Na2CdSiSe4 (I-4)

The starting structure is a calculated one from the Open Quantum Materials Database.

r2SCAN: meta-GGA DFT (our DFT code), gave the structure
HSE06: hybrid DFT (our DFT code), at the r2SCAN geometry
PBEsol: plane-wave DFT (our DFT code), relaxed for itself
PET-OMat-S+D3(BJ): machine-learned potential, relaxed for itself

Computing times, on virtual CPUs of a shared AMD EPYC server
Method | k-points | One run
r2SCAN (our DFT code) | 5×5×5 | 54 s on 1 CPU
PBEsol (our DFT code) | 5×5×5 | 31 s on 1 CPU
r2SCAN+D3(BJ) (our DFT code) | 5×5×5 | 31 s on 1 CPU
r2SCAN-L (VASP) | 5×5×5 | not given
HSE06 (our DFT code) | 3×3×3 | 52 s on 1 CPU
DD-RSH-CAM (our DFT code) | 3×3×3 | 66 s on 1 CPU
PET-OMat-S+D3(BJ) | n/a | 1.1 s on 1 CPU
One run is the wall time to compute the 8-atom cell from scratch, at fixed geometry with those k-points, plus any analysis of its bands, orbitals and charges, which differs between methods. One run of DD-RSH-CAM (our DFT code) leaves out the run for its permittivity.

The crystal is tetragonal (I-4). Its primitive cell in POSCAR format:
Na2CdSiSe4
1.0
-3.3273 3.3273 5.0277
3.3273 -3.3273 5.0277
3.3273 3.3273 -5.0277
Na Si Se Cd
2 1 4 1
Direct
0 0 0
0.25 0.75 0.5
0.75 0.25 0.5
0.4357 0.9151 0.088
0.0849 0.173 0.5206
0.827 0.3477 0.912
0.6523 0.5643 0.4794
0.5 0.5 0

Na has 4 Se at 2.81 to 3.01 Å; Cd has 4 Se at 2.65 Å; Si has 4 Se at 2.28 Å.

At 0 K, r2SCAN finds no imaginary vibration at the zone centre, though PET-OMat-S+D3(BJ) finds almost no stiffness against one strain.

Property | r2SCAN | HSE06 | PBEsol | PET-OMat-S+D3(BJ)
Band gap (eV) | 2.52 | 2.96 | 1.93 | n/a
Formation energy (eV/atom) | −0.930 | n/a | −0.749 | −0.756
Volume per atom (Å³) | 27.83 | n/a | 27.31 | 26.76
Mean static permittivity | 8.4 | n/a | 9.5 | n/a
Bulk modulus (GPa) | n/a | n/a | 26 | n/a
Harmonic-mean electron mass (m_e) | 0.252 | n/a | 0.218 | n/a

In r2SCAN the gap is indirect; the valence edge is mainly Se p.